Relaxed structures: Mn3Fe4Co

A uniaxial stress strained Mn3Fe4Co along [100]. Positive strain is tensile. Indices refer to the conventional cell of the ordered crystal (C2/m). On the cubic axes of the simpler crystal in which Mn and Fe aren't told apart, [100] is of the type <110>. The atoms and the rest of the lattice relaxed, so that the only stress is the imposed one.

Mn3Fe4Co (C2/m), -2% uniaxial strain along [100], spin-polarized, relaxed in PBEsol (Quantum ESPRESSO):
{"group": "C2/m", "cell": {"a": 7.713, "b": 5.609, "c": 5.536, "beta": 134.01}, "sites": [["Co", "2a", 0, 0, 0], ["Fe", "2b", 0, 0.5, 0], ["Fe", "2c", 0, 0, 0.5], ["Fe", "4e", 0.25, 0.25, 0], ["Mn", "2d", 0, 0.5, 0.5], ["Mn", "4f", 0.25, 0.25, 0.5]]}

Mn3Fe4Co (C2/m), -1% uniaxial strain along [100], spin-polarized, relaxed in PBEsol (Quantum ESPRESSO):
{"group": "C2/m", "cell": {"a": 7.791, "b": 5.571, "c": 5.562, "beta": 134.28}, "sites": [["Co", "2a", 0, 0, 0], ["Fe", "2b", 0, 0.5, 0], ["Fe", "2c", 0, 0, 0.5], ["Fe", "4e", 0.25, 0.25, 0], ["Mn", "2d", 0, 0.5, 0.5], ["Mn", "4f", 0.25, 0.25, 0.5]]}

Mn3Fe4Co (C2/m), +1% uniaxial strain along [100], spin-polarized, relaxed in PBEsol (Quantum ESPRESSO):
{"group": "C2/m", "cell": {"a": 7.949, "b": 5.507, "c": 5.613, "beta": 134.83}, "sites": [["Co", "2a", 0, 0, 0], ["Fe", "2b", 0, 0.5, 0], ["Fe", "2c", 0, 0, 0.5], ["Fe", "4e", 0.25, 0.25, 0], ["Mn", "2d", 0, 0.5, 0.5], ["Mn", "4f", 0.25, 0.25, 0.5]]}

Mn3Fe4Co (C2/m), +2% uniaxial strain along [100], spin-polarized, relaxed in PBEsol (Quantum ESPRESSO) (doubtful):
{"group": "C2/m", "cell": {"a": 7.958, "b": 5.481, "c": 5.638, "beta": 134.61}, "sites": [["Co", "2a", 0, 0, 0], ["Fe", "2b", 0, 0.5, 0], ["Fe", "2c", 0, 0, 0.5], ["Fe", "4f", 0.25, 0.25, 0.5], ["Mn", "2d", 0, 0.5, 0.5], ["Mn", "4e", 0.25, 0.25, 0]]}

Mn3Fe4Co (C2/m), +2% uniaxial strain along [100], other dimensions held, spin-polarized, relaxed in PBEsol (Quantum ESPRESSO) (doubtful):
{"group": "C2/m", "cell": {"a": 7.963, "b": 5.537, "c": 5.642, "beta": 134.66}, "sites": [["Co", "2a", 0, 0, 0], ["Fe", "2b", 0, 0.5, 0], ["Fe", "2c", 0, 0, 0.5], ["Fe", "4f", 0.25, 0.25, 0.5], ["Mn", "2d", 0, 0.5, 0.5], ["Mn", "4e", 0.25, 0.25, 0]]}
